Relaxed structures: ZrTi3C3N

One point defect at a time was put into ZrTi3C3N: C vacancy (site 1 of 3); Ti vacancy (site 3 of 3); Zr vacancy. The perfect cell has 32 atoms. Its lattice was held, and the atoms relaxed.

ZrTi3C3N (R3m), relaxed in r2SCAN (VASP):
{"group": "R3m", "cell": {"a": 3.127, "c": 30.403}, "sites": [["C", "3a", 0, 0, 0.2472], ["C", "3a", 0, 0, 0.4987], ["C", "3a", 0, 0, 0.7499], ["N", "3a", 0, 0, 0.0034], ["Ti", "3a", 0, 0, 0.1256], ["Ti", "3a", 0, 0, 0.3789], ["Ti", "3a", 0, 0, 0.8721], ["Zr", "3a", 0, 0, 0.6241]]}

ZrTi3C3N (R3m), relaxed in PBEsol (VASP):
{"group": "R3m", "cell": {"a": 3.101, "c": 30.137}, "sites": [["C", "3a", 0, 0, 0.2498], ["C", "3a", 0, 0, 0.5013], ["C", "3a", 0, 0, 0.7532], ["N", "3a", 0, 0, 0.9963], ["Ti", "3a", 0, 0, 0.128], ["Ti", "3a", 0, 0, 0.6212], ["Ti", "3a", 0, 0, 0.8745], ["Zr", "3a", 0, 0, 0.3757]]}

A neutral C vacancy (site 1 of 3) in ZrTi3C3N (R3m), 32-atom cell, relaxed in r2SCAN (VASP):
{"group": "R3m", "cell": {"a": 6.253, "c": 30.403}, "sites": [["C", "3a", 0, 0, 0.5017], ["C", "3a", 0, 0, 0.7535], ["C", "9b", 0.0008, 0.5004, 0.25], ["C", "9b", 0.1673, 0.3346, 0.0864], ["C", "9b", 0.1682, 0.3364, 0.8354], ["N", "3a", 0, 0, 0.9951], ["N", "9b", 0.0039, 0.502, 0.996], ["Ti", "3a", 0, 0, 0.1286], ["Ti", "3a", 0, 0, 0.6203], ["Ti", "3a", 0, 0, 0.8747], ["Ti", "9b", 0.015, 0.5075, 0.6233], ["Ti", "9b", 0.1679, 0.3357, 0.4603], ["Ti", "9b", 0.1729, 0.3458, 0.2066], ["Zr", "3a", 0, 0, 0.3754], ["Zr", "9b", 0.0007, 0.5004, 0.3758]]}

A neutral C vacancy (site 1 of 3) in ZrTi3C3N (R3m), 32-atom cell, relaxed in PBEsol (VASP):
{"group": "R3m", "cell": {"a": 6.202, "c": 30.137}, "sites": [["C", "3a", 0, 0, 0.2462], ["C", "3a", 0, 0, 0.4983], ["C", "9b", 0.0013, 0.5007, 0.2465], ["C", "9b", 0.0029, 0.5015, 0.4979], ["C", "9b", 0.167, 0.3341, 0.0836], ["N", "3a", 0, 0, 0.0051], ["N", "9b", 0.1686, 0.3371, 0.3377], ["Ti", "3a", 0, 0, 0.1251], ["Ti", "3a", 0, 0, 0.3794], ["Ti", "3a", 0, 0, 0.8714], ["Ti", "9b", 0.0024, 0.5012, 0.8731], ["Ti", "9b", 0.0123, 0.5062, 0.1267], ["Ti", "9b", 0.1741, 0.3482, 0.7099], ["Zr", "3a", 0, 0, 0.6248], ["Zr", "9b", 0.167, 0.3341, 0.9578]]}

A neutral Ti vacancy (site 3 of 3) in ZrTi3C3N (R3m), 32-atom cell, relaxed in r2SCAN (VASP):
{"group": "R3m", "cell": {"a": 6.253, "c": 30.403}, "sites": [["C", "3a", 0, 0, 0.2502], ["C", "3a", 0, 0, 0.5022], ["C", "3a", 0, 0, 0.7522], ["C", "9b", 0.0033, 0.5016, 0.7532], ["C", "9b", 0.1669, 0.3338, 0.8342], ["C", "9b", 0.1728, 0.3456, 0.5821], ["N", "3a", 0, 0, 0.9956], ["N", "9b", 0.0151, 0.5075, 0.9991], ["Ti", "3a", 0, 0, 0.1277], ["Ti", "3a", 0, 0, 0.8745], ["Ti", "9b", 0.0014, 0.5007, 0.6216], ["Ti", "9b", 0.167, 0.334, 0.4607], ["Ti", "9b", 0.1694, 0.3388, 0.2097], ["Zr", "3a", 0, 0, 0.3758], ["Zr", "9b", 0.0044, 0.5022, 0.3728]]}

A neutral Ti vacancy (site 3 of 3) in ZrTi3C3N (R3m), 32-atom cell, relaxed in PBEsol (VASP):
{"group": "R3m", "cell": {"a": 6.202, "c": 30.137}, "sites": [["C", "3a", 0, 0, 0.2501], ["C", "3a", 0, 0, 0.7474], ["C", "3a", 0, 0, 0.9979], ["C", "9b", 0.0003, 0.5002, 0.999], ["C", "9b", 0.0103, 0.5051, 0.2512], ["C", "9b", 0.1683, 0.3365, 0.0799], ["N", "3a", 0, 0, 0.5046], ["N", "9b", 0.1739, 0.3478, 0.835], ["Ti", "3a", 0, 0, 0.3722], ["Ti", "3a", 0, 0, 0.6254], ["Ti", "9b", 0, 0.5, 0.8781], ["Ti", "9b", 0.0006, 0.5003, 0.3725], ["Ti", "9b", 0.0049, 0.5024, 0.6236], ["Zr", "3a", 0, 0, 0.1242], ["Zr", "9b", 0.1685, 0.3371, 0.4606]]}

A neutral Zr vacancy in ZrTi3C3N (R3m), 32-atom cell, relaxed in r2SCAN (VASP):
{"group": "R3m", "cell": {"a": 6.253, "c": 30.403}, "sites": [["C", "3a", 0, 0, 0.2504], ["C", "3a", 0, 0, 0.5008], ["C", "3a", 0, 0, 0.7526], ["C", "9b", 0.0062, 0.5031, 0.7543], ["C", "9b", 0.1667, 0.3334, 0.8352], ["C", "9b", 0.1677, 0.3355, 0.5827], ["N", "3a", 0, 0, 0.9972], ["N", "9b", 0.1727, 0.3453, 0.327], ["Ti", "3a", 0, 0, 0.1276], ["Ti", "3a", 0, 0, 0.622], ["Ti", "3a", 0, 0, 0.8748], ["Ti", "9b", 0.0061, 0.503, 0.1262], ["Ti", "9b", 0.1667, 0.3335, 0.2083], ["Ti", "9b", 0.1705, 0.341, 0.9571], ["Zr", "9b", 0.1667, 0.3335, 0.7088]]}

A neutral Zr vacancy in ZrTi3C3N (R3m), 32-atom cell, relaxed in PBEsol (VASP):
{"group": "R3m", "cell": {"a": 6.202, "c": 30.137}, "sites": [["C", "3a", 0, 0, 0.2499], ["C", "3a", 0, 0, 0.747], ["C", "3a", 0, 0, 0.9991], ["C", "9b", 0.0002, 0.5001, 0.9982], ["C", "9b", 0.0019, 0.5009, 0.2507], ["C", "9b", 0.1688, 0.3376, 0.0788], ["N", "3a", 0, 0, 0.5032], ["N", "9b", 0.0103, 0.5052, 0.5061], ["Ti", "3a", 0, 0, 0.3724], ["Ti", "3a", 0, 0, 0.6252], ["Ti", "3a", 0, 0, 0.8781], ["Ti", "9b", 0, 0.5, 0.625], ["Ti", "9b", 0.007, 0.5035, 0.8762], ["Ti", "9b", 0.1693, 0.3385, 0.7069], ["Zr", "9b", 0.1669, 0.3338, 0.4583]]}
